Relaxed structures: NiFe

In NiFe, every Fe atom was replaced by Mn or Pt. Each began in the structure of NiFe, and the atoms and the lattice relaxed within its symmetry.

NiPt (P4/mmm), held on the lattice of NiFe, spin-polarized, relaxed in PBE (Quantum ESPRESSO):
{"group": "P4/mmm", "cell": {"a": 2.515, "c": 3.575}, "sites": [["Ni", "1d", 0.5, 0.5, 0.5], ["Pt", "1a", 0, 0, 0]]}
